Trigonal Hf2TiB6 from first principles

This crystal was modelled from TiB2 (P6/mmm) by replacing 66.7% of the Ti by Hf in an ordered pattern.

Structure relaxed by PBEsol in the program VASP. Relaxed separately: the machine-learned potential PET-OMAD-S.

Computing times, on virtual CPUs of a shared server
Method | k-points | One run
PBEsol (VASP) | 8×8×8 | 70 s on 1 CPU
PET-OMAD-S | n/a | 1.1 s on 1 CPU
One run is the wall time to compute the 9-atom cell from scratch, at fixed geometry with those k-points, plus any analysis of its bands, orbitals and charges, which differs between methods.

The thermal expansion is from quasi-harmonic theory to first order, for the perfect crystal. Against 85 measured crystals, PBEsol's mean coefficient was typically 8% off in insulators and 12% in metals, mostly too low, and one time in ten a quarter off or more. The phonons were computed in supercells, with k-meshes of their own and a smearing of 0.3 eV. The learned potential's expansion is only a rough guide: typically 10% off PBEsol's, and at times a third or more. A metal's electrons add a small part, which the learned potential leaves out. The heat capacity is that of harmonic phonons and any free electrons at the static lattice, with the work of expansion. Against 97 measured crystals, PBEsol's heat capacity was typically 1.5% off, and one time in ten 5% or more.

The crystal is trigonal, R-3m (No. 166, hexagonal axes), with a = 5.358 Å, c = 10.133 Å. Its sites are B 18f (0, 0.3351, 0); Hf 6c (0, 0, 0.1663); Ti 3b (0, 0, 1/2).

At 0 K, PBEsol finds no imaginary vibration at the zone centre. Its PBEsol energy of mixing from TiB2 and HfB2 in the P6/mmm structure is +24 meV/atom.

Formation energy (eV/atom): PBEsol gives −1.081, PET-OMAD-S gives −1.055
Volume per atom (Å³): PBEsol gives 9.33, PET-OMAD-S gives 9.34
Mean linear thermal expansion coefficient at 300 K (10⁻⁶/K): PBEsol gives 4.71, PET-OMAD-S gives 5.99
Heat capacity at constant pressure at 300 K (J/(K·mol of atoms)): PBEsol gives 15.7, PET-OMAD-S gives 16.3

It has no band gap in PBEsol, and the states at the Fermi level are mainly Ti d and Hf d.